Relaxed structures: TlPb

The outermost plane of Pb on both faces of a (11-20) film of TlPb was replaced by Cd, In or Sn. The film has 12 atoms in its cell. They relaxed, at the in-plane lattice that an earlier step gave it.

A (11-20) film of TlPb, about 10 Å thick ({110} on the underlying cubic axes), relaxed in LDA (GPAW):
12
Lattice="5.8654 -0.0002 0 -1.987 5.5695 0 0 0 21.5692" pbc="T T F"
Tl 2.933 0 6.637
Pb -0.993 2.785 6.751
Pb 0 0 8.166
Tl 1.939 2.785 8.157
Tl 2.933 0 9.956
Pb -0.993 2.785 9.988
Pb 0 0 11.581
Tl 1.939 2.785 11.613
Tl 2.933 0 13.412
Pb -0.993 2.785 13.404
Pb 0 0 14.818
Tl 1.939 2.785 14.932

A (11-20) film of TlPb, about 10 Å thick ({110} on the underlying cubic axes), with Cd for the outermost Pb, relaxed in LDA (GPAW):
12
Lattice="5.8654 -0.0002 0 -1.987 5.5695 0 0 0 21.2971" pbc="T T F"
Tl 2.933 0 6.564
Cd -0.993 2.785 6.888
Pb 0 0 7.995
Tl 1.939 2.785 7.988
Tl 2.933 0 9.835
Pb -0.993 2.785 9.957
Pb 0 0 11.34
Tl 1.939 2.785 11.462
Tl 2.933 0 13.309
Pb -0.993 2.785 13.302
Cd 0 0 14.409
Tl 1.939 2.785 14.733

A (11-20) film of TlPb, about 10 Å thick ({110} on the underlying cubic axes), with In for the outermost Pb, relaxed in LDA (GPAW):
12
Lattice="5.8654 -0.0002 0 -1.987 5.5695 0 0 0 21.2971" pbc="T T F"
Tl 2.933 0 6.543
In -0.993 2.785 6.74
Tl 1.939 2.785 8.01
Pb 0 0 8.078
Tl 2.933 0 9.839
Pb -0.993 2.785 9.885
Pb 0 0 11.412
Tl 1.939 2.785 11.458
Pb -0.993 2.785 13.219
Tl 2.933 0 13.287
In 0 0 14.557
Tl 1.939 2.785 14.754

A (11-20) film of TlPb, about 10 Å thick ({110} on the underlying cubic axes), with Sn for the outermost Pb, relaxed in LDA (GPAW):
12
Lattice="5.8654 -0.0002 0 -1.987 5.5695 0 0 0 21.2971" pbc="T T F"
Tl 2.933 0 6.477
Sn -0.993 2.785 6.733
Pb 0 0 7.997
Tl 1.939 2.785 7.988
Tl 2.933 0 9.814
Pb -0.993 2.785 9.87
Pb 0 0 11.427
Tl 1.939 2.785 11.483
Tl 2.933 0 13.309
Pb -0.993 2.785 13.3
Sn 0 0 14.564
Tl 1.939 2.785 14.82
